Relaxed structures: TaW

The crystal structure of TaW was changed from Cmmm to CsCl type or CuPt type. The composition was held, and the atoms and the lattice relaxed within each structure's symmetry.

TaW (Cmmm), relaxed in PW91 (Quantum ESPRESSO):
{"group": "Cmmm", "cell": {"a": 3.238, "b": 4.616, "c": 4.553}, "sites": [["Ta", "2c", 0, 0.5, 0.5], ["W", "2a", 0, 0, 0]]}

TaW (Cmmm), relaxed in MS2 (GPAW):
{"group": "Cmmm", "cell": {"a": 3.201, "b": 4.556, "c": 4.509}, "sites": [["Ta", "2c", 0, 0.5, 0.5], ["W", "2a", 0, 0, 0]]}

TaW (R-3m), unstable to distortion according to a learned potential, relaxed in PBE (VASP):
{"group": "R-3m", "cell": {"a": 3.066, "c": 12.962}, "sites": [["Ta", "3a", 0, 0, 0], ["W", "3b", 0, 0, 0.5]]}

TaW (R-3m), unstable to distortion according to a learned potential, relaxed in PW91 (Quantum ESPRESSO):
{"group": "R-3m", "cell": {"a": 3.072, "c": 12.898}, "sites": [["Ta", "3a", 0, 0, 0], ["W", "3b", 0, 0, 0.5]]}

TaW (R-3m), unstable to distortion according to a learned potential, relaxed in MS2 (GPAW):
{"group": "R-3m", "cell": {"a": 3.029, "c": 12.807}, "sites": [["Ta", "3a", 0, 0, 0], ["W", "3b", 0, 0, 0.5]]}

TaW (R-3m), unstable to distortion according to a learned potential, relaxed in LDA (SIESTA):
{"group": "R-3m", "cell": {"a": 3.025, "c": 12.637}, "sites": [["Ta", "3a", 0, 0, 0], ["W", "3b", 0, 0, 0.5]]}
